La2SSeH2 (P-3m1)

This crystal was derived from Y2SSeH2 (P-3m1) by replacing Y by La.

Method
Our DFT code relaxed the cell in r2SCAN, with our DFT code's soft PAW datasets, plane waves to 500 eV, Gaussian smearing of 0.02 eV. That geometry also served for G0W0@HSE06 (VASP) and the hybrid HISS+SOC (our DFT code). A copy was also relaxed with PBEsol (VASP).

Computing times, on virtual CPUs of a shared AMD EPYC server
Method | k-points | One run
r2SCAN (our DFT code) | 8×8×3 | 18 s on 1 CPU
PBEsol (VASP) | 8×8×3 | not given
HSE06 (our DFT code) | 4×4×2 | 22 s on 1 CPU
HISS+SOC (our DFT code) | 4×4×2 | 2.4 min on 1 CPU
G0W0@HSE06 (VASP) | 5×5×2 | not given
QSGW (VASP) | 3×3×1 | not given
RPA@r2SCAN (VASP) | n/a | not given
G0W0+BSE (VASP) | 8×8×4 | not given
One run is the wall time to compute the 6-atom cell from scratch, at fixed geometry with those k-points, plus any analysis of its bands, orbitals and charges, which differs between methods. The time of a method with +BSE in its name includes its semilocal bands and screening, but not the run whose gap it borrows. The RPA's time for a cell covers about twenty starts of its program, on the primitive cell and several k-meshes, which count as one run.

The G0W0@HSE06 gap is rough, as its basis and k-mesh aren't fully converged. The formation energy's elemental references include the S8 molecule. HISS is a doubly range-separated hybrid on PBE, with exact exchange only at middle range.

Structure
The crystal is trigonal, P-3m1 (No. 164), with a = 4.090 Å, c = 7.858 Å. Its sites are H 2d (2/3, 1/3, 0.258); S 1b (0, 0, 1/2); Se 1a (0, 0, 0); La 2d (1/3, 2/3, 0.259).

Properties
Band gap (eV): r2SCAN gives 2.52, G0W0@HSE06 gives 3.49, PBEsol gives 1.88, HISS+SOC gives 3.32
Formation energy (eV/atom): r2SCAN gives −1.812, PBEsol gives −1.622
Volume per atom (Å³): r2SCAN gives 18.97, PBEsol gives 18.09
Mean static permittivity: r2SCAN gives 14.7, PBEsol gives 14.6
Bulk modulus (GPa): PBEsol gives 83
Harmonic-mean electron mass (m_e): r2SCAN gives 0.434, PBEsol gives 0.374
Harmonic-mean hole mass (m_e): r2SCAN gives 0.95, PBEsol gives 0.86
Long-wavelength refractive index: r2SCAN gives 2.64, PBEsol gives 2.85

In r2SCAN the gap is indirect; the valence edge is mainly Se p and H s; the conduction edge is mainly La d and La f. QSGW tends to overestimate gaps. The self-consistent QSGW in the program VASP gives a band gap of 3.44 eV. SCAN in the program GPAW has no result, as it didn't converge within the allowed steps. Excitons were added by the Bethe-Salpeter equation (G0W0+BSE, in VASP), on r2SCAN bands moved rigidly to the gap of G0W0@HSE06. The equation's k-mesh and limited bands can put its refractive index 5% off, or 10% near the absorption edge. Too narrow a borrowed gap puts the excitons too low by as much, and an index too high. In G0W0+BSE, the mean refractive index at 589 nm is 2.71.

Stability
At 0 K, r2SCAN finds no imaginary vibration at the zone centre. The RPA's numerical error is about 5 meV per atom in a crystal with a clear gap and 15 in one without, or at times three times that, so it doesn't resolve smaller differences. In RPA@r2SCAN (VASP), at the r2SCAN geometry, this crystal's formation energy from the elements is −1.747 eV/atom.